MgCd2Te2Se (P1)

MgCd2Te2Se was derived from MgCd2Te3 (Cc) by replacing 33.3% of the Te by Se in an ordered pattern.

We optimised the atoms and lattice with plane-wave HSE06 in VASP. For comparison we relaxed it with r2SCAN (VASP).

Computing times, on virtual CPUs of a shared AMD EPYC server
Method | k-points | One run
HSE06 (VASP) | 2×2×2 | 6.8 min on 6 CPUs
r2SCAN (VASP) | 4×4×4 | 3.9 min on 4 CPUs
r2SCAN0 (VASP) | 2×2×2 | 3.5 min on 12 CPUs
One run is the wall time to compute the 12-atom cell from scratch, at fixed geometry with those k-points, plus any analysis of its bands, orbitals and charges, which differs between methods. Semilocal runs correct the energies, forces and stresses of HSE06 (VASP) for a coarse k-mesh, and a single run's time leaves them out.

Spin-orbit coupling is left out of the properties listed below, though the crystal holds Te. The HSE06 k-mesh is coarse, which can put its gap about 0.05 eV off.

Property | Method and value
Band gap (eV) | HSE06 gives 1.98, r2SCAN gives 1.63
Formation energy (eV/atom) | HSE06 gives −0.801, r2SCAN gives −0.802
Volume per atom (Å³) | HSE06 gives 32.41, r2SCAN gives 32.35

In HSE06 the gap is direct; the valence edge is mainly Te p; the conduction edge is mainly Cd s and Te s. r2SCAN0 typically makes a semiconductor's gap 0.7 eV too wide. The hybrid r2SCAN0 in the program VASP disagrees on the band gap, giving 2.92 eV. PBEsol in the program VASP disagrees on the band gap, giving 1.06 eV.

At 0 K, the machine-learned potential PET-OMat-S finds no imaginary vibration at the zone centre. Its HSE06 energy of mixing from MgCd2Te3 and MgCd2Se3 in the Cc structure is +13 meV/atom.

data_MgCd2Te2Se
_symmetry_space_group_name_H-M 'P1'
_symmetry_Int_Tables_number 1
_cell_length_a 7.804
_cell_length_b 7.809
_cell_length_c 7.813
_cell_angle_alpha 80.42
_cell_angle_beta 70.53
_cell_angle_gamma 60.06
loop_
_atom_site_label
_atom_site_fract_x
_atom_site_fract_y
_atom_site_fract_z
Mg1 0.0614 0.8347 0.0075
Mg2 0.9149 0.1882 0.5066
Cd1 0.2366 0.5014 0.5055
Cd2 0.7528 0.5108 0.9895
Cd3 0.4289 0.1484 0.0043
Cd4 0.5987 0.8185 0.4893
Se1 0.7157 0.8264 0.1234
Te1 0.5506 0.1617 0.6211
Se2 0.8733 0.5 0.624
Te2 0.3706 0.5033 0.1217
Te3 0.0367 0.1654 0.1295
Te4 0.2017 0.8413 0.6292